Relaxed structures: Pb3WO6

Hydrostatic pressure was applied to Pb3WO6. The atoms and the lattice relaxed at each pressure.

Pb3WO6 (Fm-3m), at 1.5 GPa, relaxed in r2SCAN (VASP):
{"group": "Fm-3m", "cell": {"a": 8.572}, "sites": [["O", "24e", 0, 0, 0.2233], ["Pb", "4b", 0, 0, 0.5], ["Pb", "8c", 0.25, 0.25, 0.25], ["W", "4a", 0, 0, 0]]}

Pb3WO6 (Fm-3m), at 1.5 GPa, relaxed in PBEsol (GPAW):
{"group": "Fm-3m", "cell": {"a": 8.521}, "sites": [["O", "24e", 0, 0, 0.2239], ["Pb", "4b", 0, 0, 0.5], ["Pb", "8c", 0.25, 0.25, 0.25], ["W", "4a", 0, 0, 0]]}

Pb3WO6 (Fm-3m), at 1.5 GPa, relaxed in LDA (VASP):
{"group": "Fm-3m", "cell": {"a": 8.456}, "sites": [["O", "24e", 0, 0, 0.225], ["Pb", "4b", 0, 0, 0.5], ["Pb", "8c", 0.25, 0.25, 0.25], ["W", "4a", 0, 0, 0]]}

Pb3WO6 (Fm-3m), at 3 GPa, relaxed in r2SCAN (VASP):
{"group": "Fm-3m", "cell": {"a": 8.54}, "sites": [["O", "24e", 0, 0, 0.2237], ["Pb", "4b", 0, 0, 0.5], ["Pb", "8c", 0.25, 0.25, 0.25], ["W", "4a", 0, 0, 0]]}

Pb3WO6 (Fm-3m), at 3 GPa, relaxed in PBEsol (GPAW):
{"group": "Fm-3m", "cell": {"a": 8.487}, "sites": [["O", "24e", 0, 0, 0.2244], ["Pb", "4b", 0, 0, 0.5], ["Pb", "8c", 0.25, 0.25, 0.25], ["W", "4a", 0, 0, 0]]}

Pb3WO6 (Fm-3m), at 3 GPa, relaxed in LDA (VASP):
{"group": "Fm-3m", "cell": {"a": 8.424}, "sites": [["O", "24e", 0, 0, 0.2255], ["Pb", "4b", 0, 0, 0.5], ["Pb", "8c", 0.25, 0.25, 0.25], ["W", "4a", 0, 0, 0]]}

Pb3WO6 (Fm-3m), at 6 GPa, relaxed in r2SCAN (VASP):
{"group": "Fm-3m", "cell": {"a": 8.479}, "sites": [["O", "24e", 0, 0, 0.2245], ["Pb", "4b", 0, 0, 0.5], ["Pb", "8c", 0.25, 0.25, 0.25], ["W", "4a", 0, 0, 0]]}

Pb3WO6 (Fm-3m), at 6 GPa, relaxed in PBEsol (GPAW):
{"group": "Fm-3m", "cell": {"a": 8.424}, "sites": [["O", "24e", 0, 0, 0.2253], ["Pb", "4b", 0, 0, 0.5], ["Pb", "8c", 0.25, 0.25, 0.25], ["W", "4a", 0, 0, 0]]}

Pb3WO6 (Fm-3m), at 6 GPa, relaxed in LDA (VASP):
{"group": "Fm-3m", "cell": {"a": 8.364}, "sites": [["O", "24e", 0, 0, 0.2264], ["Pb", "4b", 0, 0, 0.5], ["Pb", "8c", 0.25, 0.25, 0.25], ["W", "4a", 0, 0, 0]]}
